Crystal record: Ga2Al10As3P5Sb4 (Cm)

This crystal was modelled from GaAl5As4Sb2 (P3m1; itself made from AlAs by substitution) by replacing 62.5% of the As by P in an ordered pattern.

We optimised the atoms and lattice with plane-wave PBEsol in VASP, keeping the symmetry. We then ran the hybrid HSE06 (VASP) on the result.

Computing times, on virtual CPUs of a shared Intel Xeon server
Method | k-points | One run
PBEsol (VASP) | 5×5×5 | 4.9 min on 6 CPUs
r2SCAN (VASP) | 5×5×5 | 2.7 min on 16 CPUs
HSE06 (VASP) | 3×3×3 | 28 min on 16 CPUs
One run is the wall time to compute the 24-atom cell from scratch, at fixed geometry with those k-points, plus any analysis of its bands, orbitals and charges, which differs between methods.

Spin-orbit coupling is left out of the properties listed below, though the crystal holds Sb. The formation energy's elemental references include orthorhombic P.

The crystal is monoclinic (Cm). Its primitive cell in POSCAR format:
Ga2Al10As3P5Sb4
1.0
0 -3.52 -2.0323
-0.001 -3.4994 6.0611
-20.071 -0.0117 -4.0442
Al Ga P As Sb
10 2 5 3 4
Direct
0.5108 0.1537 0.9783
0.0105 0.657 0.979
0.6653 0.9936 0.6694
0.167 0.508 0.6659
0.2467 0.7465 0.5067
0.7442 0.2627 0.5117
0.824 0.8362 0.3519
0.3248 0.3488 0.3504
0.418 0.5835 0.1639
0.9173 0.0825 0.1653
0.0879 0.9105 0.8243
0.5867 0.4135 0.8265
0.57 0.0946 0.86
0.0694 0.5968 0.8611
0.1474 0.8529 0.7053
0.2266 0.4419 0.5468
0.3062 0.6939 0.3875
0.6481 0.3534 0.7039
0.7268 0.9369 0.5465
0.8057 0.1959 0.3886
0.8905 0.7741 0.219
0.391 0.2766 0.218
0.4838 0.5163 0.0324
0.9832 0.0182 0.0336

Property | Method and value
Band gap (eV) | PBEsol gives 0.00, HSE06 gives 0.18
Formation energy (eV/atom) | PBEsol gives −0.287
Volume per atom (Å³) | PBEsol gives 23.79

It has no band gap in PBEsol. The machine-learned potential PET-MAD-S 1.6 disagrees on the formation energy, giving −0.443 eV/atom. r2SCAN in the program VASP disagrees on the formation energy, giving −0.437 eV/atom.

At 0 K, the machine-learned potential PET-MAD-S 1.6 finds no imaginary vibration in a supercell of 48 atoms. Its PBEsol energy of mixing from GaAl5As4Sb2 and GaAl5P4Sb2 in the P3m1 structure is +5 meV/atom.